Relaxed structures: CuMnO2

Biaxial strain was applied to CuMnO2 in the (001) plane. Positive strain is tensile. The atoms and the rest of the lattice relaxed, so that the only stress is the imposed one.

CuMnO2 (P-1), +1.5% biaxial strain in the (001) plane, spin-polarized, relaxed in PBEsol (VASP):
{"group": "P-1", "cell": {"a": 2.888, "b": 3.13, "c": 5.824, "alpha": 102.11, "beta": 90.44, "gamma": 116.82}, "sites": [["Cu", "1f", 0.5, 0, 0.5], ["Mn", "1a", 0, 0, 0], ["O", "2i", 0.4057, 0.8114, 0.1783]]}

CuMnO2 (P-1), +3% biaxial strain in the (001) plane, spin-polarized, relaxed in PBEsol (VASP):
{"group": "P-1", "cell": {"a": 2.931, "b": 3.177, "c": 5.78, "alpha": 102.25, "beta": 90.47, "gamma": 116.82}, "sites": [["Cu", "1f", 0.5, 0, 0.5], ["Mn", "1a", 0, 0, 0], ["O", "2i", 0.4056, 0.8112, 0.1763]]}

CuMnO2 (P-1), +4.5% biaxial strain in the (001) plane, spin-polarized, relaxed in PBEsol (VASP):
{"group": "P-1", "cell": {"a": 2.973, "b": 3.223, "c": 5.738, "alpha": 102.43, "beta": 90.48, "gamma": 116.82}, "sites": [["Cu", "1f", 0.5, 0, 0.5], ["Mn", "1a", 0, 0, 0], ["O", "2i", 0.4055, 0.811, 0.1742]]}

CuMnO2 (P-1), +4.5% biaxial strain in the (001) plane, other dimensions held, spin-polarized, relaxed in PBEsol (VASP):
{"group": "P-1", "cell": {"a": 2.973, "b": 3.223, "c": 5.883, "alpha": 102.43, "beta": 90.46, "gamma": 116.82}, "sites": [["Cu", "1f", 0.5, 0, 0.5], ["Mn", "1a", 0, 0, 0], ["O", "2i", 0.4141, 0.8276, 0.1773]]}
